Relaxed structures: GeSi2N4

One point defect at a time was put into GeSi2N4: N vacancy (site 8 of 8); Ge-on-Si antisite (site 1 of 4); Ge vacancy (site 1 of 2). The perfect cell has 28 atoms. Its lattice was held, and the atoms relaxed.

A neutral N vacancy (site 8 of 8) in GeSi2N4 (Pm), 28-atom cell, spin-polarized, relaxed in PBE (VASP):
27
Lattice="0 -5.971 0 7.8029 0 0.0109 -3.892 2.9855 6.7746" pbc="T T T"
N 5.388 -2.985 0.14
Ge 5.274 -4.581 1.058
Ge 5.274 -1.39 1.058
Si 2.279 -4.477 1.579
Si 2.279 -1.494 1.579
N 1.469 -2.985 2.022
N 1.474 0 2.01
N -1.105 -4.493 2.262
N 3.854 -4.472 2.306
N -1.105 -1.478 2.262
N 3.854 -1.499 2.306
Ge -0.237 -2.985 2.756
Ge -0.21 0 2.785
Si 4.154 -1.492 4.024
Si 4.154 1.492 4.024
N 0.016 -2.985 4.645
N 4.963 -2.985 4.567
N 0.023 0 4.611
N 4.963 0 4.572
N 2.518 -1.503 4.753
N 2.518 1.503 4.753
Si 1.665 -2.985 5.148
Si 1.655 0 5.214
Si -1.436 -2.985 5.634
Si -1.409 0 5.623
N -1.445 -1.494 6.589
N -1.445 1.494 6.589

A neutral Ge-on-Si antisite (site 1 of 4) in GeSi2N4 (Pm), 28-atom cell, relaxed in PBE (VASP):
28
Lattice="0 -5.971 0 7.8029 0 0.0109 -3.892 2.9855 6.7746" pbc="T T T"
N 5.347 -2.985 0.111
N 5.373 0 0.128
Ge 5.28 -4.476 1.152
Ge 5.28 -1.495 1.152
Si 2.28 -4.485 1.585
Si 2.28 -1.486 1.585
N 1.477 -2.985 2
N 1.492 0 2.033
N -1.075 -4.475 2.248
N -1.075 -1.496 2.248
N 3.855 -4.465 2.31
N 3.855 -1.506 2.31
Ge -0.199 0 2.746
Ge -0.203 -2.985 2.778
Si 4.117 -1.505 4.036
Si 4.117 1.505 4.036
N 0.079 0 4.546
N 4.897 0 4.517
N 0.007 -2.985 4.606
N 4.958 -2.985 4.558
N 2.503 -1.505 4.736
N 2.503 1.505 4.736
Si 1.65 -2.985 5.187
Si 1.685 0 5.171
Si -1.425 -2.985 5.618
Ge -1.409 0 5.623
N -1.448 -1.558 6.621
N -1.448 1.558 6.621

A neutral Ge vacancy (site 1 of 2) in GeSi2N4 (Pm), 28-atom cell, spin-polarized, relaxed in PBE (VASP):
27
Lattice="0 -5.971 0 7.8029 0 0.0109 -3.892 2.9855 6.7746" pbc="T T T"
N 5.473 -2.985 0.106
N 5.455 0 0.145
Ge 5.373 -4.481 1.193
Ge 5.373 -1.49 1.193
Si 2.248 -4.501 1.524
Si 2.248 -1.47 1.524
N 1.471 -2.985 1.952
N 1.502 0 1.97
N 3.851 -4.461 2.259
N 3.851 -1.51 2.259
N -1.128 -4.517 2.472
N -1.128 -1.454 2.472
Ge -0.165 -2.985 2.786
Si 4.117 -1.494 3.987
Si 4.117 1.494 3.987
N 4.954 -2.985 4.506
N 4.883 0 4.549
N 0.035 -2.985 4.635
N 2.498 -1.505 4.693
N 2.498 1.505 4.693
N 0.011 0 4.752
Si 1.697 0 5.14
Si 1.677 -2.985 5.198
Si -1.438 -2.985 5.588
Si -1.512 0 5.58
N -1.508 -1.493 6.53
N -1.508 1.493 6.53
